Computed properties of HfSn2PtS8 (P3m1)

The starting structure is that of SnS2 (P6_3mc), with 1/4 of the Sn replaced by Pt and 1/4 of the Sn replaced by Hf in one ordered arrangement.

r2SCAN+rVV10: meta-GGA DFT (VASP), gave the structure
G0W0@HSE06: many-body GW (VASP), at the r2SCAN+rVV10 geometry

Computing times, on virtual CPUs of a shared Intel Xeon server
Method | k-points | One run
r2SCAN+rVV10 (VASP) | 8×8×1 | 6.6 min on 1 CPU
r2SCAN (VASP) | 8×8×1 | 15 min on 1 CPU
TM (VASP) | 8×8×1 | 3.8 min on 1 CPU
B1WC (VASP) | 4×4×1 | 3.6 min on 6 CPUs
HSE06 (VASP) | 4×4×1 | 5 min on 6 CPUs
G0W0@HSE06 (VASP) | 4×4×1 | 35 min on 16 CPUs
evGW0@PBEsol (VASP) | 4×4×1 | 9.6 min on 16 CPUs
G0W0+BSE (VASP) | 9×9×1 | 17 min on 16 CPUs
One run is the wall time to compute the 12-atom cell from scratch, at fixed geometry with those k-points, plus any analysis of its bands, orbitals and charges, which differs between methods. The time of a method with +BSE in its name includes its semilocal bands and screening, but not the run whose gap it borrows.

The G0W0@HSE06 k-mesh misses a band edge, which was reached by a step of 0.12 eV along the r2SCAN+rVV10 bands. Spin-orbit coupling is left out of the properties listed below, though the crystal holds Pt. The formation energy's elemental references include the S8 molecule. Optical values are for the mean permittivity over polarisations, from direct transitions, broadened by 0.1 eV or more, and lack excitons, local fields and phonons. They have a k-mesh of their own (12×12×2), which can leave them a few per cent off. For G0W0@HSE06 they come from the transitions of r2SCAN+rVV10, all moved by the difference between the direct gaps, which can jump by a few tenths of an eV where that gap changes its k-point or its bands. The onset of absorption is not the band gap. In tests on known crystals, it was typically 23% too low in PBEsol and 8% too low in r2SCAN.

The crystal is trigonal, P3m1 (No. 156), with a = 3.620 Å, c = 23.214 Å. Its sites are S 1c (2/3, 1/3, 0.3646), 1b (1/3, 2/3, 0.1329), 1a (0, 0, 0.0055), 1a (0, 0, 0.2618), 1c (2/3, 1/3, 0.8751), 1b (1/3, 2/3, 0.6180), 1a (0, 0, 0.4906), 1a (0, 0, 0.7513); Sn 1c (2/3, 1/3, 0.0692), 1c (2/3, 1/3, 0.5544); Hf 1b (1/3, 2/3, 0.8132); Pt 1b (1/3, 2/3, 0.3134).

Property | Method and value
Band gap (eV) | r2SCAN+rVV10 gives 1.08, G0W0@HSE06 gives 1.71
Formation energy (eV/atom) | r2SCAN+rVV10 gives −0.882
Volume per atom (Å³) | r2SCAN+rVV10 gives 21.95
Onset of strong absorption (10 per μm), in eV | r2SCAN+rVV10 gives 2.01, G0W0@HSE06 gives 2.57

In r2SCAN+rVV10 the gap is indirect; the valence edge is mainly S p; the conduction edge is mainly Hf d, S p and Sn s. The self-consistent evGW0@PBEsol in the program VASP gives a band gap of 1.47 eV. LDA in the program GPAW disagrees on the band gap, giving 0.49 eV.